Relaxed structures: In2GaPAs2

A uniaxial stress strained In2GaPAs2 along [001]. Positive strain is tensile. Indices refer to the conventional cell of the ordered crystal (Cm). The atoms and the rest of the lattice relaxed, so that the only stress is the imposed one.

In2GaPAs2 (Cm), relaxed in PBEsol (VASP):
{"group": "Cm", "cell": {"a": 18.087, "b": 4.155, "c": 8.316, "beta": 103.34}, "sites": [["As", "2a", 0.0044, 0, 0.0146], ["As", "2a", 0.1588, 0.5, 0.8416], ["As", "2a", 0.3308, 0, 0.6644], ["As", "2a", 0.3442, 0, 0.1725], ["Ga", "2a", 0.0824, 0.5, 0.0515], ["Ga", "2a", 0.4216, 0.5, 0.2139], ["In", "2a", 0.0808, 0.5, 0.5304], ["In", "2a", 0.2474, 0, 0.3635], ["In", "2a", 0.2488, 0, 0.8833], ["In", "2a", 0.42, 0.5, 0.7083], ["P", "2a", 0.1635, 0.5, 0.3189], ["P", "2a", 0.4974, 0.5, 0.487]]}

In2GaPAs2 (Cm), -1% uniaxial strain along [001], relaxed in PBEsol (VASP):
{"group": "Cm", "cell": {"a": 18.165, "b": 4.156, "c": 8.232, "beta": 103.15}, "sites": [["As", "2a", 0.0046, 0, 0.0147], ["As", "2a", 0.1591, 0.5, 0.8418], ["As", "2a", 0.3311, 0, 0.6644], ["As", "2a", 0.3445, 0, 0.1727], ["Ga", "2a", 0.0822, 0.5, 0.0514], ["Ga", "2a", 0.4214, 0.5, 0.2137], ["In", "2a", 0.0805, 0.5, 0.5304], ["In", "2a", 0.247, 0, 0.3631], ["In", "2a", 0.2486, 0, 0.8835], ["In", "2a", 0.4196, 0.5, 0.7082], ["P", "2a", 0.1637, 0.5, 0.319], ["P", "2a", 0.4976, 0.5, 0.4872]]}

In2GaPAs2 (Cm), -0.5% uniaxial strain along [001], relaxed in PBEsol (VASP):
{"group": "Cm", "cell": {"a": 18.127, "b": 4.155, "c": 8.274, "beta": 103.25}, "sites": [["As", "2a", 0.0045, 0, 0.0147], ["As", "2a", 0.159, 0.5, 0.8417], ["As", "2a", 0.331, 0, 0.6644], ["As", "2a", 0.3443, 0, 0.1726], ["Ga", "2a", 0.0823, 0.5, 0.0515], ["Ga", "2a", 0.4215, 0.5, 0.2138], ["In", "2a", 0.0806, 0.5, 0.5304], ["In", "2a", 0.2472, 0, 0.3633], ["In", "2a", 0.2487, 0, 0.8834], ["In", "2a", 0.4198, 0.5, 0.7083], ["P", "2a", 0.1636, 0.5, 0.3189], ["P", "2a", 0.4975, 0.5, 0.4871]]}

In2GaPAs2 (Cm), +0.5% uniaxial strain along [001], relaxed in PBEsol (VASP):
{"group": "Cm", "cell": {"a": 18.048, "b": 4.154, "c": 8.357, "beta": 103.44}, "sites": [["As", "2a", 0.1559, 0.5, 0.8276], ["As", "2a", 0.1693, 0.5, 0.3357], ["As", "2a", 0.3414, 0, 0.1585], ["As", "2a", 0.4958, 0.5, 0.9855], ["Ga", "2a", 0.0783, 0, 0.7859], ["Ga", "2a", 0.4175, 0, 0.9484], ["In", "2a", 0.0798, 0, 0.2917], ["In", "2a", 0.2511, 0.5, 0.1167], ["In", "2a", 0.2525, 0.5, 0.6363], ["In", "2a", 0.419, 0, 0.4695], ["P", "2a", 0.0027, 0, 0.5131], ["P", "2a", 0.3366, 0, 0.6812]]}

In2GaPAs2 (Cm), +1% uniaxial strain along [001], relaxed in PBEsol (VASP):
{"group": "Cm", "cell": {"a": 18.01, "b": 4.154, "c": 8.399, "beta": 103.54}, "sites": [["As", "2a", 0.0041, 0, 0.0145], ["As", "2a", 0.1584, 0.5, 0.8414], ["As", "2a", 0.3306, 0, 0.6643], ["As", "2a", 0.3439, 0, 0.1723], ["Ga", "2a", 0.0826, 0.5, 0.0517], ["Ga", "2a", 0.4218, 0.5, 0.2142], ["In", "2a", 0.0811, 0.5, 0.5305], ["In", "2a", 0.2477, 0, 0.3639], ["In", "2a", 0.2491, 0, 0.8833], ["In", "2a", 0.4204, 0.5, 0.7083], ["P", "2a", 0.1633, 0.5, 0.3188], ["P", "2a", 0.4972, 0.5, 0.4868]]}

In2GaPAs2 (Cm), +1% uniaxial strain along [001], other dimensions held, relaxed in PBEsol (VASP):
{"group": "Cm", "cell": {"a": 18.097, "b": 4.155, "c": 8.399, "beta": 103.47}, "sites": [["As", "2a", 0.0041, 0, 0.0145], ["As", "2a", 0.1585, 0.5, 0.8414], ["As", "2a", 0.3306, 0, 0.6643], ["As", "2a", 0.3439, 0, 0.1723], ["Ga", "2a", 0.0826, 0.5, 0.0517], ["Ga", "2a", 0.4218, 0.5, 0.2142], ["In", "2a", 0.0811, 0.5, 0.5305], ["In", "2a", 0.2477, 0, 0.3639], ["In", "2a", 0.2491, 0, 0.8833], ["In", "2a", 0.4203, 0.5, 0.7083], ["P", "2a", 0.1632, 0.5, 0.3188], ["P", "2a", 0.4972, 0.5, 0.4868]]}
